Computed properties of Li2BiSbS2Cl4 (Amm2)

Li2BiSbS2Cl4 was modelled from CuBiSF2 (Cmcm) by replacing 50% of the Bi by Sb in an ordered pattern, then replacing F by Cl, then replacing Cu by Li.

Structure relaxed by r2SCAN+D3(BJ) in the program VASP. Relaxed separately: the hybrid HSE06+D3 (VASP) and rev-vdW-DF2 (VASP).

Computing times, on virtual CPUs of a shared Intel Xeon server
Method | k-points | One run
r2SCAN+D3(BJ) (VASP) | 6×6×3 | not given
rev-vdW-DF2 (VASP) | 6×6×3 | not given
r2SCAN (GPAW) | 6×6×3 | 8.2 min on 2 CPUs
HSE06+D3 (VASP) | 3×3×2 | not given
DD-r2SCANH (VASP) | 4×4×2 | not given
One run is the wall time to compute the 10-atom cell from scratch, at fixed geometry with those k-points, plus any analysis of its bands, orbitals and charges, which differs between methods. One run of DD-r2SCANH (VASP) leaves out the run for its permittivity. Semilocal runs correct the energies, forces and stresses of HSE06+D3 (VASP) for a coarse k-mesh, and a single run's time leaves them out.

Spin-orbit coupling is left out of the properties listed below, though the crystal holds Bi and Sb. The formation energy's elemental references include the S8 molecule. Optical values are for the mean permittivity over polarisations, from direct transitions, broadened by 0.1 eV or more, and lack excitons, local fields and phonons. They have a k-mesh of their own (12×12×6), which can leave them a few per cent off. For HSE06+D3 they come from its own bands, often on a coarser mesh. The onset of absorption is not the band gap. In tests on known crystals, it was typically 23% too low in PBEsol and 8% too low in r2SCAN, but 9% too high with the hybrid HSE06. In tests on transparent crystals, the index at 589 nm was typically 11% too high in PBEsol and 6% too high in r2SCAN, and 3 or 4% off with the hybrid HSE06. HSE06+D3 (VASP): In tests on layered crystals, this functional mostly had a layer's own lattice within 1%, but put the layers 2 to 3% too far apart. The HSE06+D3 k-mesh is coarse, which can put its gap about 0.1 eV off.

The crystal is orthorhombic (Amm2). Its primitive cell in POSCAR format:
Li2BiSbS2Cl4
1.0
1.9074 -6.1853 0
1.9074 6.1853 0
0 0 9.071
Cl S Li Sb Bi
4 2 2 1 1
Direct
0.6435 0.3565 0.5441
0.3625 0.6375 0.4494
0.3625 0.6375 0.0506
0.6435 0.3565 0.9559
0.0648 0.9352 0.25
0.9412 0.0588 0.75
0.9924 0.0076 0.0036
0.9924 0.0076 0.4964
0.6967 0.3033 0.25
0.3005 0.6995 0.75

Property | r2SCAN+D3(BJ) | HSE06+D3 | rev-vdW-DF2
Band gap (eV) | 2.30 | 2.80 | 2.00
Formation energy (eV/atom) | −1.272 | n/a | −1.203
Volume per atom (Å³) | 21.40 | 21.78 | 21.56
Onset of strong absorption (10 per μm), in eV | 3.44 | 3.94 | 2.90
Reflectance at 589 nm (%) | 20.0 | 16.6 | 24.6
Refractive index at 589 nm | 2.62 | 2.38 | 2.97

In r2SCAN+D3(BJ) the gap is indirect; the valence edge is mainly S p and Cl p; the conduction edge is mainly Sb p and Bi p.